Relaxed structures: Ga2AlBN4

Biaxial strain was applied to Ga2AlBN4 in the (001) plane. Positive strain is tensile. Indices refer to the conventional cell of the ordered crystal (Pm). The atoms and the rest of the lattice relaxed, so that the only stress is the imposed one.

Ga2AlBN4 (Pm), relaxed in rSCAN (GPAW):
{"group": "Pm", "cell": {"a": 4.285, "b": 3.014, "c": 6.063, "beta": 90.1}, "sites": [["Al", "1a", 0.0004, 0, 0.5195], ["B", "1b", 0.521, 0.5, 0.747], ["Ga", "1a", 0.0025, 0, 0.9794], ["Ga", "1b", 0.4973, 0.5, 0.2535], ["N", "1a", 0.2168, 0, 0.258], ["N", "1a", 0.3083, 0, 0.7407], ["N", "1b", 0.7154, 0.5, 0.9651], ["N", "1b", 0.7383, 0.5, 0.5369]]}

Ga2AlBN4 (Pm), relaxed in LDA (SIESTA):
{"group": "Pm", "cell": {"a": 4.244, "b": 2.97, "c": 5.995, "beta": 90.11}, "sites": [["Al", "1a", 0.0004, 0, 0.5186], ["B", "1b", 0.5168, 0.5, 0.7476], ["Ga", "1a", 0.0022, 0, 0.9803], ["Ga", "1b", 0.4985, 0.5, 0.2528], ["N", "1a", 0.2199, 0, 0.2558], ["N", "1a", 0.3081, 0, 0.7428], ["N", "1b", 0.7182, 0.5, 0.9669], ["N", "1b", 0.7358, 0.5, 0.5351]]}

Ga2AlBN4 (Pm), -1% biaxial strain in the (001) plane, relaxed in PBEsol (VASP):
{"group": "Pm", "cell": {"a": 4.229, "b": 2.961, "c": 6.055, "beta": 90.1}, "sites": [["Al", "1a", 0.0015, 0, 0.5187], ["B", "1b", 0.5169, 0.5, 0.7479], ["Ga", "1a", 0.0036, 0, 0.9801], ["Ga", "1b", 0.4999, 0.5, 0.2524], ["N", "1a", 0.2187, 0, 0.2552], ["N", "1a", 0.3081, 0, 0.7435], ["N", "1b", 0.7175, 0.5, 0.9663], ["N", "1b", 0.7338, 0.5, 0.5357]]}

Ga2AlBN4 (Pm), -1% biaxial strain in the (001) plane, relaxed in LDA (SIESTA):
{"group": "Pm", "cell": {"a": 4.201, "b": 2.94, "c": 6.025, "beta": 90.12}, "sites": [["Al", "1a", 0.0014, 0, 0.5186], ["B", "1b", 0.5155, 0.5, 0.7476], ["Ga", "1a", 0.0038, 0, 0.9801], ["Ga", "1b", 0.5012, 0.5, 0.2529], ["N", "1a", 0.2182, 0, 0.2558], ["N", "1a", 0.3079, 0, 0.7428], ["N", "1b", 0.717, 0.5, 0.9666], ["N", "1b", 0.735, 0.5, 0.5357]]}

Ga2AlBN4 (Pm), -2% biaxial strain in the (001) plane, relaxed in PBEsol (VASP):
{"group": "Pm", "cell": {"a": 4.186, "b": 2.931, "c": 6.088, "beta": 90.12}, "sites": [["Al", "1a", 0.0027, 0, 0.5187], ["B", "1b", 0.5156, 0.5, 0.748], ["Ga", "1a", 0.0052, 0, 0.98], ["Ga", "1b", 0.5027, 0.5, 0.2524], ["N", "1a", 0.2169, 0, 0.2552], ["N", "1a", 0.3079, 0, 0.7435], ["N", "1b", 0.7163, 0.5, 0.9661], ["N", "1b", 0.7328, 0.5, 0.5361]]}

Ga2AlBN4 (Pm), -2% biaxial strain in the (001) plane, relaxed in LDA (SIESTA):
{"group": "Pm", "cell": {"a": 4.159, "b": 2.91, "c": 6.057, "beta": 90.14}, "sites": [["Al", "1a", 0.0026, 0, 0.5186], ["B", "1b", 0.5144, 0.5, 0.7476], ["Ga", "1a", 0.0055, 0, 0.9799], ["Ga", "1b", 0.5039, 0.5, 0.2529], ["N", "1a", 0.2163, 0, 0.2558], ["N", "1a", 0.3076, 0, 0.7427], ["N", "1b", 0.7156, 0.5, 0.9663], ["N", "1b", 0.734, 0.5, 0.5362]]}

Ga2AlBN4 (Pm), -3% biaxial strain in the (001) plane, relaxed in PBEsol (VASP):
{"group": "Pm", "cell": {"a": 4.143, "b": 2.901, "c": 6.123, "beta": 90.13}, "sites": [["Al", "1a", 0.004, 0, 0.5186], ["B", "1b", 0.5145, 0.5, 0.748], ["Ga", "1a", 0.0071, 0, 0.9798], ["Ga", "1b", 0.5056, 0.5, 0.2524], ["N", "1a", 0.2149, 0, 0.2552], ["N", "1a", 0.3075, 0, 0.7436], ["N", "1b", 0.7148, 0.5, 0.9658], ["N", "1b", 0.7316, 0.5, 0.5366]]}

Ga2AlBN4 (Pm), -3% biaxial strain in the (001) plane, relaxed in rSCAN (GPAW):
{"group": "Pm", "cell": {"a": 4.156, "b": 2.923, "c": 6.166, "beta": 90.15}, "sites": [["Al", "1a", 0.0035, 0, 0.5196], ["B", "1b", 0.5166, 0.5, 0.7468], ["Ga", "1a", 0.008, 0, 0.9789], ["Ga", "1b", 0.5061, 0.5, 0.2535], ["N", "1a", 0.2108, 0, 0.2582], ["N", "1a", 0.3084, 0, 0.7403], ["N", "1b", 0.7109, 0.5, 0.9642], ["N", "1b", 0.7357, 0.5, 0.5384]]}

Ga2AlBN4 (Pm), -3% biaxial strain in the (001) plane, relaxed in LDA (SIESTA):
{"group": "Pm", "cell": {"a": 4.116, "b": 2.881, "c": 6.093, "beta": 90.15}, "sites": [["Al", "1a", 0.0039, 0, 0.5185], ["B", "1b", 0.5134, 0.5, 0.7476], ["Ga", "1a", 0.0074, 0, 0.9797], ["Ga", "1b", 0.5069, 0.5, 0.2529], ["N", "1a", 0.2143, 0, 0.2558], ["N", "1a", 0.3071, 0, 0.7427], ["N", "1b", 0.7141, 0.5, 0.9661], ["N", "1b", 0.7329, 0.5, 0.5366]]}

Ga2AlBN4 (Pm), -3% biaxial strain in the (001) plane, other dimensions held, relaxed in PBEsol (VASP):
{"group": "Pm", "cell": {"a": 4.143, "b": 2.901, "c": 6.025, "beta": 90.09}, "sites": [["Al", "1a", 0.0028, 0, 0.5187], ["B", "1b", 0.5142, 0.5, 0.7479], ["Ga", "1a", 0.0055, 0, 0.9799], ["Ga", "1b", 0.5045, 0.5, 0.2527], ["N", "1a", 0.2166, 0, 0.2551], ["N", "1a", 0.3084, 0, 0.7433], ["N", "1b", 0.7155, 0.5, 0.9663], ["N", "1b", 0.7324, 0.5, 0.5361]]}

Ga2AlBN4 (Pm), -3% biaxial strain in the (001) plane, other dimensions held, relaxed in LDA (SIESTA):
{"group": "Pm", "cell": {"a": 4.116, "b": 2.881, "c": 5.995, "beta": 90.11}, "sites": [["Al", "1a", 0.0027, 0, 0.5186], ["B", "1b", 0.5131, 0.5, 0.7475], ["Ga", "1a", 0.0058, 0, 0.9797], ["Ga", "1b", 0.5057, 0.5, 0.2532], ["N", "1a", 0.216, 0, 0.2558], ["N", "1a", 0.3081, 0, 0.7425], ["N", "1b", 0.7148, 0.5, 0.9665], ["N", "1b", 0.7338, 0.5, 0.5362]]}
